Relaxed structures: Ag3AuIn8

In Ag3AuIn8, a fraction x of the Ag atoms was replaced by Ni. Every composition used one cell of 24 atoms with 6 of these sites, and the atoms and the lattice relaxed.

Ag3AuIn8 (Ibam), relaxed in HSE06 (doubtful: the k-mesh, or the interpolation on it, may be too coarse):
{"group": "Ibam", "cell": {"a": 9.678, "b": 11.628, "c": 9.679}, "sites": [["Ag", "4a", 0, 0, 0.25], ["Ag", "8g", 0, 0.2468, 0.25], ["Au", "4b", 0, 0.5, 0.25], ["In", "8j", 0.0893, 0.3765, 0], ["In", "8j", 0.0982, 0.125, 0.5], ["In", "16k", 0.2482, 0.3766, 0.3437]]}

NiAg5Au2In16 (I222), relaxed in PBEsol (doubtful: the k-mesh, or the interpolation on it, may be too coarse):
{"group": "I222", "cell": {"a": 9.519, "b": 9.53, "c": 11.259}, "sites": [["Ag", "2d", 0, 0.5, 0], ["Ag", "4i", 0, 0, 0.2463], ["Ag", "4j", 0, 0.5, 0.248], ["Au", "2b", 0, 0.5, 0.5], ["Au", "2c", 0, 0, 0.5], ["In", "8k", 0.0914, 0.2408, 0.8825], ["In", "8k", 0.0953, 0.2498, 0.3742], ["In", "8k", 0.2413, 0.091, 0.117], ["In", "8k", 0.2488, 0.0965, 0.6262], ["Ni", "2a", 0, 0, 0]]}

NiAg5Au2In16 (I222), relaxed in HSE06 (doubtful: the k-mesh, or the interpolation on it, may be too coarse):
{"group": "I222", "cell": {"a": 9.583, "b": 9.599, "c": 11.541}, "sites": [["Ag", "2d", 0, 0.5, 0], ["Ag", "4i", 0, 0, 0.2475], ["Ag", "4j", 0, 0.5, 0.2477], ["Au", "2b", 0, 0.5, 0.5], ["Au", "2c", 0, 0, 0.5], ["In", "8k", 0.0902, 0.2393, 0.8834], ["In", "8k", 0.0948, 0.2496, 0.376], ["In", "8k", 0.2405, 0.089, 0.1161], ["In", "8k", 0.248, 0.0973, 0.6257], ["Ni", "2a", 0, 0, 0]]}

Ni3Ag3Au2In16 (I222), relaxed in PBEsol:
{"group": "I222", "cell": {"a": 9.468, "b": 9.476, "c": 10.809}, "sites": [["Ag", "2d", 0, 0.5, 0], ["Ag", "4i", 0, 0, 0.2442], ["Au", "2b", 0, 0.5, 0.5], ["Au", "2c", 0, 0, 0.5], ["In", "8k", 0.09, 0.2575, 0.3681], ["In", "8k", 0.0937, 0.2502, 0.8775], ["In", "8k", 0.2418, 0.4095, 0.1329], ["In", "8k", 0.2492, 0.0936, 0.1217], ["Ni", "2a", 0, 0, 0], ["Ni", "4j", 0, 0.5, 0.2501]]}

Ni3Ag3Au2In16 (I222), relaxed in HSE06:
{"group": "I222", "cell": {"a": 9.556, "b": 9.569, "c": 10.938}, "sites": [["Ag", "2d", 0, 0.5, 0], ["Ag", "4i", 0, 0, 0.2448], ["Au", "2b", 0, 0.5, 0.5], ["Au", "2c", 0, 0, 0.5], ["In", "8k", 0.0889, 0.2587, 0.3683], ["In", "8k", 0.0935, 0.2499, 0.8776], ["In", "8k", 0.2411, 0.4092, 0.1332], ["In", "8k", 0.2493, 0.0926, 0.1213], ["Ni", "2a", 0, 0, 0], ["Ni", "4j", 0, 0.5, 0.2499]]}

Ni5AgAu2In16 (I222), relaxed in PBEsol:
{"group": "I222", "cell": {"a": 9.297, "b": 9.301, "c": 10.713}, "sites": [["Ag", "2d", 0, 0.5, 0], ["Au", "2a", 0, 0, 0], ["Au", "2b", 0, 0.5, 0.5], ["In", "8k", 0.0862, 0.2507, 0.864], ["In", "8k", 0.0893, 0.2406, 0.3747], ["In", "8k", 0.2412, 0.0889, 0.6259], ["In", "8k", 0.2497, 0.4134, 0.6355], ["Ni", "2c", 0, 0, 0.5], ["Ni", "4i", 0, 0, 0.2534], ["Ni", "4j", 0, 0.5, 0.2502]]}

Ni5AgAu2In16 (I222), relaxed in HSE06:
{"group": "I222", "cell": {"a": 9.347, "b": 9.35, "c": 10.884}, "sites": [["Ag", "2d", 0, 0.5, 0], ["Au", "2b", 0, 0.5, 0.5], ["Au", "2c", 0, 0, 0.5], ["In", "8k", 0.085, 0.2506, 0.3643], ["In", "8k", 0.0879, 0.24, 0.8738], ["In", "8k", 0.24, 0.088, 0.1254], ["In", "8k", 0.2495, 0.4148, 0.1367], ["Ni", "2a", 0, 0, 0], ["Ni", "4i", 0, 0, 0.2478], ["Ni", "4j", 0, 0.5, 0.2504]]}

Ni3AuIn8 (Ibam), relaxed in r2SCAN:
{"group": "Ibam", "cell": {"a": 9.312, "b": 10.723, "c": 9.262}, "sites": [["Au", "4b", 0, 0.5, 0.25], ["In", "8j", 0.0838, 0.3618, 0], ["In", "8j", 0.0866, 0.1212, 0.5], ["In", "16k", 0.2398, 0.1278, 0.1665], ["Ni", "4a", 0, 0, 0.25], ["Ni", "8g", 0, 0.2465, 0.25]]}

Ni3AuIn8 (Ibam), relaxed in PBEsol:
{"group": "Ibam", "cell": {"a": 9.252, "b": 10.637, "c": 9.211}, "sites": [["Au", "4b", 0, 0.5, 0.25], ["In", "8j", 0.0849, 0.3629, 0], ["In", "8j", 0.0865, 0.1217, 0.5], ["In", "16k", 0.2404, 0.1278, 0.1657], ["Ni", "4a", 0, 0, 0.25], ["Ni", "8g", 0, 0.2465, 0.25]]}

Ni3AuIn8 (Ibam), relaxed in HSE06:
{"group": "Ibam", "cell": {"a": 9.301, "b": 10.794, "c": 9.257}, "sites": [["Au", "4b", 0, 0.5, 0.25], ["In", "8j", 0.0834, 0.3629, 0], ["In", "8j", 0.0852, 0.1218, 0.5], ["In", "16k", 0.2394, 0.1277, 0.1677], ["Ni", "4a", 0, 0, 0.25], ["Ni", "8g", 0, 0.2477, 0.25]]}
